Relaxed structures: TiNbCN

One point defect at a time was put into TiNbCN: C vacancy; N-on-C antisite; N vacancy. The perfect cell has 32 atoms. Its lattice was held, and the atoms relaxed.

A neutral C vacancy in TiNbCN (P4/mmm), 32-atom cell, relaxed in r2SCAN (VASP):
{"group": "I4/mmm", "cell": {"a": 8.763, "c": 8.722}, "sites": [["C", "2b", 0, 0, 0.5], ["C", "4c", 0, 0.5, 0], ["C", "8h", 0.2482, 0.2482, 0], ["N", "16n", 0, 0.2494, 0.2496], ["Nb", "8i", 0, 0.2578, 0], ["Nb", "8j", 0, 0.249, 0.5], ["Ti", "4d", 0, 0.5, 0.25], ["Ti", "4e", 0, 0, 0.2582], ["Ti", "8f", 0.25, 0.25, 0.25]]}

A neutral C vacancy in TiNbCN (P4/mmm), 32-atom cell, relaxed in PBEsol (Quantum ESPRESSO):
{"group": "I4/mmm", "cell": {"a": 8.696, "c": 8.652}, "sites": [["C", "2b", 0, 0, 0.5], ["C", "4c", 0, 0.5, 0], ["C", "8h", 0.2482, 0.2482, 0], ["N", "16n", 0, 0.2492, 0.2495], ["Nb", "8i", 0, 0.2577, 0], ["Nb", "8j", 0, 0.249, 0.5], ["Ti", "4d", 0, 0.5, 0.25], ["Ti", "4e", 0, 0, 0.2588], ["Ti", "8f", 0.25, 0.25, 0.25]]}

A neutral N-on-C antisite in TiNbCN (P4/mmm), 32-atom cell, relaxed in r2SCAN (VASP):
{"group": "I4/mmm", "cell": {"a": 8.763, "c": 8.722}, "sites": [["C", "2b", 0, 0, 0.5], ["C", "4c", 0, 0.5, 0], ["C", "8h", 0.2492, 0.2492, 0], ["N", "2a", 0, 0, 0], ["N", "16n", 0, 0.2493, 0.2494], ["Nb", "8i", 0, 0.2565, 0], ["Nb", "8j", 0, 0.2483, 0.5], ["Ti", "4d", 0, 0.5, 0.25], ["Ti", "4e", 0, 0, 0.2542], ["Ti", "8f", 0.25, 0.25, 0.25]]}

A neutral N-on-C antisite in TiNbCN (P4/mmm), 32-atom cell, relaxed in PBEsol (Quantum ESPRESSO):
{"group": "I4/mmm", "cell": {"a": 8.696, "c": 8.652}, "sites": [["C", "2b", 0, 0, 0.5], ["C", "4c", 0, 0.5, 0], ["C", "8h", 0.2495, 0.2495, 0], ["N", "2a", 0, 0, 0], ["N", "16n", 0, 0.2495, 0.2496], ["Nb", "8i", 0, 0.2545, 0], ["Nb", "8j", 0, 0.249, 0.5], ["Ti", "4d", 0, 0.5, 0.25], ["Ti", "4e", 0, 0, 0.2533], ["Ti", "8f", 0.25, 0.25, 0.25]]}

A neutral N vacancy in TiNbCN (P4/mmm), 32-atom cell, relaxed in r2SCAN (VASP):
{"group": "I4/mmm", "cell": {"a": 8.763, "c": 8.722}, "sites": [["C", "16n", 0, 0.2485, 0.2478], ["N", "2b", 0, 0, 0.5], ["N", "4c", 0, 0.5, 0], ["N", "8h", 0.2493, 0.2493, 0.5], ["Nb", "4d", 0, 0.5, 0.25], ["Nb", "4e", 0, 0, 0.2588], ["Nb", "8f", 0.25, 0.25, 0.25], ["Ti", "8i", 0, 0.2642, 0], ["Ti", "8j", 0, 0.2502, 0.5]]}

A neutral N vacancy in TiNbCN (P4/mmm), 32-atom cell, relaxed in PBEsol (Quantum ESPRESSO):
{"group": "I4/mmm", "cell": {"a": 8.696, "c": 8.652}, "sites": [["C", "16n", 0, 0.2484, 0.2477], ["N", "2b", 0, 0, 0.5], ["N", "4c", 0, 0.5, 0], ["N", "8h", 0.2498, 0.2498, 0.5], ["Nb", "4d", 0, 0.5, 0.25], ["Nb", "4e", 0, 0, 0.2608], ["Nb", "8f", 0.25, 0.25, 0.25], ["Ti", "8i", 0, 0.2654, 0], ["Ti", "8j", 0, 0.2509, 0.5]]}
